Relaxed structures: TaWN2

In TaWN2, every W atom was replaced by V, Cr, Nb or Mo. Each began in the structure of TaWN2, and the atoms and the lattice relaxed within its symmetry.

TaCrN2 (P3m1), spin-polarized, relaxed in PBEsol (VASP):
{"group": "P3m1", "cell": {"a": 3.121, "c": 5.41}, "sites": [["Cr", "1c", "2/3", "1/3", 0.3974], ["N", "1a", 0, 0, 0.4688], ["N", "1c", "2/3", "1/3", 0.0408], ["Ta", "1a", 0, 0, 0.843]]}

TaNbN2 (P3m1), held on the lattice of TaWN2, relaxed in PBEsol (VASP):
{"group": "P3m1", "cell": {"a": 3.029, "c": 6.169}, "sites": [["N", "1a", 0, 0, 0.5288], ["N", "1c", "2/3", "1/3", 0.028], ["Nb", "1c", "2/3", "1/3", 0.3466], ["Ta", "1a", 0, 0, 0.8466]]}
